W5NbAl2 (P-4m2)

W5NbAl2 was modelled from W5MoAl2 (P-4m2) by replacing Mo by Nb.

How was it computed?
The geometry is from r2SCAN (our DFT code, 500 eV cutoff) under symmetry constraints. Values from PBEsol (our DFT code) follow a separate relaxation.

Computing times, on virtual CPUs of a shared AMD EPYC server
Method | k-points | One run
r2SCAN (our DFT code) | 8×8×8 | 1.9 min on 1 CPU
PBEsol (our DFT code) | 8×8×8 | 57 s on 1 CPU
mBEEF (VASP) | 8×8×8 | not given
r2SCAN+SOC (our DFT code) | 8×8×8 | 2.1 min on 2 CPUs
HSE06 (our DFT code) | 7×7×7 | 62 s on 6 CPUs
One run is the wall time to compute the 8-atom cell from scratch, at fixed geometry with those k-points, plus any analysis of its bands, orbitals and charges, which differs between methods.

The resistivity is only the part that phonons cause in a perfect, ordered crystal, by the Boltzmann equation with harmonic phonons and no thermal expansion. In tests, half of 74 compounds measured 1.1 to 2 times r2SCAN's value, or 1.2 to 2.1 times PBEsol's, in part from their defects. A quarter measured more, carbides often several times as much, and a few about a third less than was computed. Spin-orbit coupling is left out, and can matter with W: in tests with Ta, W, Re, Ir and Pt, leaving it out put the resistivity 4 to 36% low. The mean over directions is the inverse of the mean conductivity, and is near a polycrystal's value.

Where are the atoms?
The crystal is tetragonal (P-4m2). Its primitive cell in JSON:
{"lattice_angstrom": [[5.0138, 0.0, 0.0], [0.0, 5.0138, 0.0], [0.0, 0.0, 4.975]], "species": ["Al", "Al", "Nb", "W", "W", "W", "W", "W"], "fractional": [[0.5, 0.0, 0.7504], [0.0, 0.5, 0.2496], [0.0, 0.0, 0.5], [0.0, 0.0, 0.0], [0.5, 0.2502, 0.2486], [0.2502, 0.5, 0.7514], [0.5, 0.7498, 0.2486], [0.7498, 0.5, 0.7514]]}

What is known of its stability?
At 0 K, r2SCAN finds no imaginary vibration in a supercell of 96 atoms.

What does the calculation predict?
Property | Method and value
Formation energy (eV/atom) | r2SCAN gives −0.132, PBEsol gives −0.119
Volume per atom (Å³) | r2SCAN gives 15.63, PBEsol gives 15.44
Resistivity from phonons at 300 K (mean over directions), in μΩ cm | r2SCAN gives 25.3, PBEsol gives 24.0
Bulk modulus (GPa) | PBEsol gives 252

It has no band gap in r2SCAN, and the states at the Fermi level are mainly W d. It has none in HSE06 either.